Relaxed structures: Si2CP4

Shear strain was applied to Si2CP4 between [010] and [100]. The strain is the decrease of the right angle between them, in hundredths of a radian. Only the atoms relaxed in the strained cells.

Si2CP4 (Aea2), relaxed in optB88-vdW (SIESTA):
{"group": "Aea2", "cell": {"a": 6.333, "b": 15.743, "c": 5.981}, "sites": [["C", "4a", 0, 0, 0.0948], ["P", "8b", 0.0744, 0.1774, 0.5762], ["P", "8b", 0.1178, 0.4074, 0.6477], ["Si", "8b", 0.0803, 0.1964, 0.9616]]}

Si2CP4 (Aea2), +1.8% shear strain between [010] and [100], relaxed in HSE06 (VASP):
{"group": "C2", "cell": {"a": 15.753, "b": 5.873, "c": 6.291, "beta": 91.03}, "sites": [["C", "2a", 0, 0.9001, 0], ["C", "2b", 0, 0.4027, 0.5], ["P", "4c", 0.09, 0.358, 0.384], ["P", "4c", 0.0929, 0.8532, 0.108], ["P", "4c", 0.1827, 0.4228, 0.9181], ["P", "4c", 0.1834, 0.9233, 0.5763], ["Si", "4c", 0.1949, 0.538, 0.5773], ["Si", "4c", 0.1954, 0.0374, 0.9183]]}

Si2CP4 (Aea2), +1.8% shear strain between [010] and [100], relaxed in PBEsol (GPAW):
{"group": "C2", "cell": {"a": 15.442, "b": 5.807, "c": 6.157, "beta": 91.03}, "sites": [["C", "2a", 0, 0.8938, 0], ["C", "2b", 0, 0.3968, 0.5], ["P", "4c", 0.0921, 0.3485, 0.3776], ["P", "4c", 0.0952, 0.8424, 0.1138], ["P", "4c", 0.1758, 0.4317, 0.9301], ["P", "4c", 0.1763, 0.9323, 0.5633], ["Si", "4c", 0.1954, 0.5423, 0.5799], ["Si", "4c", 0.1958, 0.0416, 0.9157]]}

Si2CP4 (Aea2), +1.8% shear strain between [010] and [100], relaxed in r2SCAN (VASP):
{"group": "C2", "cell": {"a": 15.809, "b": 5.906, "c": 6.308, "beta": 91.03}, "sites": [["C", "2a", 0, 0.9032, 0], ["C", "2b", 0, 0.4054, 0.5], ["P", "4c", 0.09, 0.3599, 0.3855], ["P", "4c", 0.0929, 0.8549, 0.106], ["P", "4c", 0.1833, 0.4204, 0.9172], ["P", "4c", 0.1839, 0.9208, 0.5772], ["Si", "4c", 0.1952, 0.5371, 0.5778], ["Si", "4c", 0.1957, 0.0367, 0.9177]]}

Si2CP4 (Aea2), +1.8% shear strain between [010] and [100], relaxed in optB88-vdW (SIESTA):
{"group": "C2", "cell": {"a": 15.744, "b": 5.98, "c": 6.333, "beta": 91.03}, "sites": [["C", "2a", 0, 0.9043, 0], ["C", "2b", 0, 0.406, 0.5], ["P", "4c", 0.0909, 0.3547, 0.3776], ["P", "4c", 0.0942, 0.8498, 0.1133], ["P", "4c", 0.1771, 0.4236, 0.9224], ["P", "4c", 0.1778, 0.9241, 0.5713], ["Si", "4c", 0.196, 0.5386, 0.578], ["Si", "4c", 0.1967, 0.0382, 0.9174]]}

Si2CP4 (Aea2), +3.6% shear strain between [010] and [100], relaxed in HSE06 (VASP):
{"group": "C2", "cell": {"a": 15.755, "b": 5.873, "c": 6.291, "beta": 92.06}, "sites": [["C", "2a", 0, 0.8991, 0], ["C", "2b", 0, 0.4038, 0.5], ["P", "4c", 0.0884, 0.3603, 0.3801], ["P", "4c", 0.0942, 0.8508, 0.104], ["P", "4c", 0.1824, 0.4226, 0.9153], ["P", "4c", 0.1837, 0.9235, 0.5735], ["Si", "4c", 0.1946, 0.5382, 0.5751], ["Si", "4c", 0.1956, 0.0372, 0.9161]]}

Si2CP4 (Aea2), +3.6% shear strain between [010] and [100], relaxed in PBEsol (GPAW):
{"group": "C2", "cell": {"a": 15.444, "b": 5.807, "c": 6.158, "beta": 92.06}, "sites": [["C", "2a", 0, 0.8924, 0], ["C", "2b", 0, 0.3981, 0.5], ["P", "4c", 0.0905, 0.3512, 0.3734], ["P", "4c", 0.0966, 0.8396, 0.1097], ["P", "4c", 0.1755, 0.4315, 0.9268], ["P", "4c", 0.1766, 0.9326, 0.5601], ["Si", "4c", 0.1951, 0.5426, 0.5776], ["Si", "4c", 0.1959, 0.0413, 0.9136]]}

Si2CP4 (Aea2), +3.6% shear strain between [010] and [100], relaxed in r2SCAN (VASP):
{"group": "C2", "cell": {"a": 15.811, "b": 5.906, "c": 6.309, "beta": 92.06}, "sites": [["C", "2a", 0, 0.9022, 0], ["C", "2b", 0, 0.4066, 0.5], ["P", "4c", 0.0884, 0.3623, 0.3814], ["P", "4c", 0.0942, 0.8524, 0.1017], ["P", "4c", 0.1829, 0.4202, 0.9144], ["P", "4c", 0.1843, 0.921, 0.5744], ["Si", "4c", 0.1948, 0.5374, 0.5756], ["Si", "4c", 0.1959, 0.0365, 0.9155]]}

Si2CP4 (Aea2), +3.6% shear strain between [010] and [100], relaxed in optB88-vdW (SIESTA):
{"group": "C2", "cell": {"a": 15.746, "b": 5.98, "c": 6.334, "beta": 92.06}, "sites": [["C", "2a", 0, 0.9036, 0], ["C", "2b", 0, 0.4069, 0.5], ["P", "4c", 0.0892, 0.3571, 0.3733], ["P", "4c", 0.0956, 0.8473, 0.1087], ["P", "4c", 0.1768, 0.4233, 0.9194], ["P", "4c", 0.1782, 0.9244, 0.5681], ["Si", "4c", 0.1956, 0.5387, 0.5757], ["Si", "4c", 0.1969, 0.0381, 0.9151]]}

Si2CP4 (Aea2), +5.4% shear strain between [010] and [100], relaxed in HSE06 (VASP):
{"group": "C2", "cell": {"a": 15.758, "b": 5.873, "c": 6.293, "beta": 93.09}, "sites": [["C", "2a", 0, 0.8982, 0], ["C", "2b", 0, 0.4049, 0.5], ["P", "4c", 0.0868, 0.3624, 0.3764], ["P", "4c", 0.0954, 0.8485, 0.0998], ["P", "4c", 0.1821, 0.4224, 0.9125], ["P", "4c", 0.184, 0.9237, 0.5707], ["Si", "4c", 0.1942, 0.5385, 0.5729], ["Si", "4c", 0.1958, 0.0369, 0.9138]]}

Si2CP4 (Aea2), +5.4% shear strain between [010] and [100], relaxed in PBEsol (GPAW):
{"group": "C2", "cell": {"a": 15.447, "b": 5.807, "c": 6.159, "beta": 93.09}, "sites": [["C", "2a", 0, 0.8913, 0], ["C", "2b", 0, 0.3995, 0.5], ["P", "4c", 0.0887, 0.3538, 0.3692], ["P", "4c", 0.0979, 0.8369, 0.1054], ["P", "4c", 0.1753, 0.4314, 0.9236], ["P", "4c", 0.1769, 0.9329, 0.5569], ["Si", "4c", 0.1947, 0.5428, 0.5753], ["Si", "4c", 0.196, 0.041, 0.9114]]}

Si2CP4 (Aea2), +5.4% shear strain between [010] and [100], relaxed in r2SCAN (VASP):
{"group": "C2", "cell": {"a": 15.814, "b": 5.906, "c": 6.31, "beta": 93.09}, "sites": [["C", "2a", 0, 0.9013, 0], ["C", "2b", 0, 0.4076, 0.5], ["P", "4c", 0.0867, 0.3645, 0.3774], ["P", "4c", 0.0955, 0.85, 0.0972], ["P", "4c", 0.1826, 0.4201, 0.9117], ["P", "4c", 0.1847, 0.9212, 0.5717], ["Si", "4c", 0.1945, 0.5376, 0.5733], ["Si", "4c", 0.1961, 0.0363, 0.9132]]}

Si2CP4 (Aea2), +5.4% shear strain between [010] and [100], relaxed in optB88-vdW (SIESTA):
{"group": "C2", "cell": {"a": 15.749, "b": 5.98, "c": 6.335, "beta": 93.09}, "sites": [["C", "2a", 0, 0.9035, 0], ["C", "2b", 0, 0.4077, 0.5], ["P", "4c", 0.0874, 0.3592, 0.3692], ["P", "4c", 0.0969, 0.8449, 0.1038], ["P", "4c", 0.1765, 0.4231, 0.9165], ["P", "4c", 0.1785, 0.9246, 0.5647], ["Si", "4c", 0.1952, 0.5388, 0.5735], ["Si", "4c", 0.1971, 0.0379, 0.9127]]}
